Relaxed structures: Al2PAs

In Al2PAs, one As atom in 13 was replaced by Se or Bi. All runs used one cell of 52 atoms, in which the atoms and the lattice relaxed.

Se substituting for As in Al2PAs (R3m), 1 in 13, relaxed in PBEsol (GPAW):
{"group": "R3", "cell": {"a": 14.2, "c": 19.338}, "sites": [["Al", "3a", 0, 0, 0.4491], ["Al", "3a", 0, 0, 0.9596], ["Al", "9b", 0.0249, 0.4363, 0.6213], ["Al", "9b", 0.0268, 0.4356, 0.1154], ["Al", "9b", 0.0514, 0.8723, 0.2876], ["Al", "9b", 0.0525, 0.8671, 0.7813], ["Al", "9b", 0.1016, 0.7429, 0.1159], ["Al", "9b", 0.1019, 0.7435, 0.6218], ["Al", "9b", 0.1792, 0.0518, 0.1157], ["Al", "9b", 0.1803, 0.0513, 0.6207], ["As", "9b", 0.0259, 0.4357, 0.4943], ["As", "9b", 0.0518, 0.8721, 0.1606], ["As", "9b", 0.1041, 0.7455, 0.4947], ["As", "9b", 0.1796, 0.0522, 0.4939], ["P", "3a", 0, 0, 0.3266], ["P", "9b", 0.026, 0.4358, 0.9931], ["P", "9b", 0.0508, 0.8726, 0.6598], ["P", "9b", 0.1022, 0.7428, 0.9934], ["P", "9b", 0.1802, 0.0513, 0.9928], ["Se", "3a", 0, 0, 0.8275]]}

Bi substituting for As in Al2PAs (R3m), 1 in 13, relaxed in PBEsol (GPAW):
{"group": "R3", "cell": {"a": 14.278, "c": 19.416}, "sites": [["Al", "3a", 0, 0, 0.036], ["Al", "3a", 0, 0, 0.5507], ["Al", "9b", 0.0259, 0.5871, 0.2172], ["Al", "9b", 0.0277, 0.5917, 0.7136], ["Al", "9b", 0.0495, 0.1792, 0.8818], ["Al", "9b", 0.0514, 0.18, 0.3795], ["Al", "9b", 0.1025, 0.3595, 0.7114], ["Al", "9b", 0.1037, 0.3581, 0.2178], ["Al", "9b", 0.1794, 0.1285, 0.7119], ["Al", "9b", 0.1932, 0.1369, 0.2215], ["As", "9b", 0.023, 0.5906, 0.8404], ["As", "9b", 0.049, 0.1788, 0.5065], ["As", "9b", 0.0993, 0.3572, 0.8383], ["As", "9b", 0.1792, 0.1296, 0.8387], ["Bi", "3a", 0, 0, 0.1727], ["P", "3a", 0, 0, 0.6732], ["P", "9b", 0.0255, 0.589, 0.3398], ["P", "9b", 0.0523, 0.1816, 0.0039], ["P", "9b", 0.1028, 0.3588, 0.3402], ["P", "9b", 0.1819, 0.1297, 0.3432]]}
